Computed properties of Hf2ZrSiS8 (P-42m)

This crystal was derived from Zr3SnO8 (P-43m) by replacing 66.7% of the Zr by Hf in an ordered pattern, then replacing Sn by Si, then replacing O by S.

We optimised the atoms and lattice with plane-wave HSE06 in VASP, keeping the symmetry. For comparison we relaxed it with r2SCAN (VASP) and PBEsol (VASP).

Computing times, on virtual CPUs of a shared Intel Xeon server
Method | k-points | One run
HSE06 (VASP) | 3×3×3 | 4.5 min on 16 CPUs
PBEsol (VASP) | 5×5×5 | 2.3 min on 1 CPU
r2SCAN (VASP) | 5×5×5 | 4.9 min on 1 CPU
HSE12s (VASP) | 3×3×3 | 3.2 min on 12 CPUs
One run is the wall time to compute the 12-atom cell from scratch, at fixed geometry with those k-points, plus any analysis of its bands, orbitals and charges, which differs between methods. Semilocal runs correct the energies, forces and stresses of HSE06 (VASP) for a coarse k-mesh, and a single run's time leaves them out.

The formation energy's elemental references include the S8 molecule. Optical values are for the mean permittivity over polarisations, from direct transitions, broadened by 0.1 eV or more, and lack excitons, local fields and phonons. They have a k-mesh of their own (8×8×8), which can leave them a few per cent off. For HSE06 they come from its own bands, often on a coarser mesh. The onset of absorption is not the band gap. In tests on known crystals, it was typically 23% too low in PBEsol and 8% too low in r2SCAN, but 9% too high with the hybrid HSE06. In tests on transparent crystals, the index at 589 nm was typically 11% too high in PBEsol and 6% too high in r2SCAN, and 3 or 4% off with the hybrid HSE06. The HSE06 k-mesh is coarse, which can put its gap about 0.05 eV off.

data_Hf2ZrSiS8
_symmetry_space_group_name_H-M 'P-42m'
_symmetry_Int_Tables_number 111
_cell_length_a 6.111
_cell_length_b 6.111
_cell_length_c 6.155
_cell_angle_alpha 90
_cell_angle_beta 90
_cell_angle_gamma 90
loop_
_atom_site_label
_atom_site_fract_x
_atom_site_fract_y
_atom_site_fract_z
S1 0.206 0.206 0.2039
S2 0.3041 0.3041 0.6918
Hf1 0 0.5 0.5
Zr1 0.5 0.5 0
Si1 0 0 0

Property | HSE06 | r2SCAN | PBEsol
Band gap (eV) | 1.55 | 0.99 | 0.58
Formation energy (eV/atom) | −1.270 | −1.348 | −1.226
Volume per atom (Å³) | 19.16 | 19.39 | 18.87
Onset of strong absorption (10 per μm), in eV | 2.91 | 2.34 | n/a
Reflectance at 589 nm (%) | 29.2 | 31.6 | 38.7
Refractive index at 589 nm | 3.31 | 3.53 | 4.20

In HSE06 the gap is nearly direct; the conduction edge is mainly Zr d and Hf d. GAM in the program VASP disagrees on the formation energy, giving −0.746 eV/atom.

At 0 K, PBEsol finds no imaginary vibration at the zone centre.